Relaxed structures: TaNiCu

In TaNiCu, every Ni atom was replaced by Pd, Pt or Au. Each began in the structure of TaNiCu, and the atoms and the lattice relaxed within its symmetry.

TaNiCu (P-6m2), relaxed in SG4 (VASP):
{"group": "P-6m2", "cell": {"a": 4.143, "c": 2.627}, "sites": [["Cu", "1d", "1/3", "2/3", 0.5], ["Ni", "1b", 0, 0, 0.5], ["Ta", "1e", "2/3", "1/3", 0]]}

TaNiCu (P-6m2), relaxed in LDA (GPAW):
{"group": "P-6m2", "cell": {"a": 4.101, "c": 2.594}, "sites": [["Cu", "1d", "1/3", "2/3", 0.5], ["Ni", "1b", 0, 0, 0.5], ["Ta", "1e", "2/3", "1/3", 0]]}

TaNiCu (P-6m2), relaxed in r2SCAN+rVV10 (our DFT code):
{"group": "P-6m2", "cell": {"a": 4.142, "c": 2.62}, "sites": [["Cu", "1d", "1/3", "2/3", 0.5], ["Ni", "1b", 0, 0, 0.5], ["Ta", "1e", "2/3", "1/3", 0]]}

TaNiCu (P-6m2), relaxed in HSE06 (our DFT code):
{"group": "P-6m2", "cell": {"a": 4.179, "c": 2.62}, "sites": [["Cu", "1d", "1/3", "2/3", 0.5], ["Ni", "1b", 0, 0, 0.5], ["Ta", "1e", "2/3", "1/3", 0]]}

TaPdCu (P-6m2), relaxed in PBEsol (our DFT code):
{"group": "P-6m2", "cell": {"a": 4.31, "c": 2.687}, "sites": [["Cu", "1d", "1/3", "2/3", 0.5], ["Pd", "1b", 0, 0, 0.5], ["Ta", "1e", "2/3", "1/3", 0]]}

TaPdCu (P-6m2), relaxed in LDA (GPAW):
{"group": "P-6m2", "cell": {"a": 4.275, "c": 2.662}, "sites": [["Cu", "1d", "1/3", "2/3", 0.5], ["Pd", "1b", 0, 0, 0.5], ["Ta", "1e", "2/3", "1/3", 0]]}

TaPdCu (P-6m2), relaxed in r2SCAN+rVV10 (our DFT code):
{"group": "P-6m2", "cell": {"a": 4.321, "c": 2.686}, "sites": [["Cu", "1d", "1/3", "2/3", 0.5], ["Pd", "1b", 0, 0, 0.5], ["Ta", "1e", "2/3", "1/3", 0]]}

TaPdCu (P-6m2), relaxed in HSE06 (our DFT code):
{"group": "P-6m2", "cell": {"a": 4.355, "c": 2.688}, "sites": [["Cu", "1d", "1/3", "2/3", 0.5], ["Pd", "1b", 0, 0, 0.5], ["Ta", "1e", "2/3", "1/3", 0]]}

TaPtCu (P-6m2), relaxed in PBEsol (our DFT code):
{"group": "P-6m2", "cell": {"a": 4.315, "c": 2.709}, "sites": [["Cu", "1d", "1/3", "2/3", 0.5], ["Pt", "1b", 0, 0, 0.5], ["Ta", "1e", "2/3", "1/3", 0]]}

TaPtCu (P-6m2), relaxed in LDA (GPAW):
{"group": "P-6m2", "cell": {"a": 4.283, "c": 2.687}, "sites": [["Cu", "1d", "1/3", "2/3", 0.5], ["Pt", "1b", 0, 0, 0.5], ["Ta", "1e", "2/3", "1/3", 0]]}

TaPtCu (P-6m2), relaxed in r2SCAN+rVV10 (our DFT code):
{"group": "P-6m2", "cell": {"a": 4.323, "c": 2.711}, "sites": [["Cu", "1d", "1/3", "2/3", 0.5], ["Pt", "1b", 0, 0, 0.5], ["Ta", "1e", "2/3", "1/3", 0]]}

TaPtCu (P-6m2), relaxed in HSE06 (our DFT code):
{"group": "P-6m2", "cell": {"a": 4.348, "c": 2.713}, "sites": [["Cu", "1d", "1/3", "2/3", 0.5], ["Pt", "1b", 0, 0, 0.5], ["Ta", "1e", "2/3", "1/3", 0]]}

TaAuCu (P-6m2), relaxed in PBEsol (our DFT code):
{"group": "P-6m2", "cell": {"a": 4.404, "c": 2.698}, "sites": [["Au", "1b", 0, 0, 0.5], ["Cu", "1d", "1/3", "2/3", 0.5], ["Ta", "1e", "2/3", "1/3", 0]]}

TaAuCu (P-6m2), relaxed in SG4 (VASP):
{"group": "P-6m2", "cell": {"a": 4.405, "c": 2.699}, "sites": [["Au", "1b", 0, 0, 0.5], ["Cu", "1d", "1/3", "2/3", 0.5], ["Ta", "1e", "2/3", "1/3", 0]]}

TaAuCu (P-6m2), relaxed in LDA (GPAW):
{"group": "P-6m2", "cell": {"a": 4.38, "c": 2.683}, "sites": [["Au", "1b", 0, 0, 0.5], ["Cu", "1d", "1/3", "2/3", 0.5], ["Ta", "1e", "2/3", "1/3", 0]]}

TaAuCu (P-6m2), relaxed in r2SCAN+rVV10 (our DFT code):
{"group": "P-6m2", "cell": {"a": 4.415, "c": 2.698}, "sites": [["Au", "1b", 0, 0, 0.5], ["Cu", "1d", "1/3", "2/3", 0.5], ["Ta", "1e", "2/3", "1/3", 0]]}

TaAuCu (P-6m2), relaxed in HSE06 (our DFT code):
{"group": "P-6m2", "cell": {"a": 4.458, "c": 2.689}, "sites": [["Au", "1b", 0, 0, 0.5], ["Cu", "1d", "1/3", "2/3", 0.5], ["Ta", "1e", "2/3", "1/3", 0]]}

TaPdCu (P-6m2), held on the lattice of TaNiCu, relaxed in r2SCAN (our DFT code):
{"group": "P-6m2", "cell": {"a": 4.155, "c": 2.63}, "sites": [["Cu", "1d", "1/3", "2/3", 0.5], ["Pd", "1b", 0, 0, 0.5], ["Ta", "1e", "2/3", "1/3", 0]]}

TaPdCu (P-6m2), held on the lattice of TaNiCu, relaxed in PBEsol (our DFT code):
{"group": "P-6m2", "cell": {"a": 4.137, "c": 2.622}, "sites": [["Cu", "1d", "1/3", "2/3", 0.5], ["Pd", "1b", 0, 0, 0.5], ["Ta", "1e", "2/3", "1/3", 0]]}

TaPdCu (P-6m2), held on the lattice of TaNiCu, relaxed in LDA (GPAW):
{"group": "P-6m2", "cell": {"a": 4.101, "c": 2.594}, "sites": [["Cu", "1d", "1/3", "2/3", 0.5], ["Pd", "1b", 0, 0, 0.5], ["Ta", "1e", "2/3", "1/3", 0]]}

TaPdCu (P-6m2), held on the lattice of TaNiCu, relaxed in r2SCAN+rVV10 (our DFT code):
{"group": "P-6m2", "cell": {"a": 4.142, "c": 2.62}, "sites": [["Cu", "1d", "1/3", "2/3", 0.5], ["Pd", "1b", 0, 0, 0.5], ["Ta", "1e", "2/3", "1/3", 0]]}

TaPdCu (P-6m2), held on the lattice of TaNiCu, relaxed in HSE06 (our DFT code):
{"group": "P-6m2", "cell": {"a": 4.179, "c": 2.62}, "sites": [["Cu", "1d", "1/3", "2/3", 0.5], ["Pd", "1b", 0, 0, 0.5], ["Ta", "1e", "2/3", "1/3", 0]]}
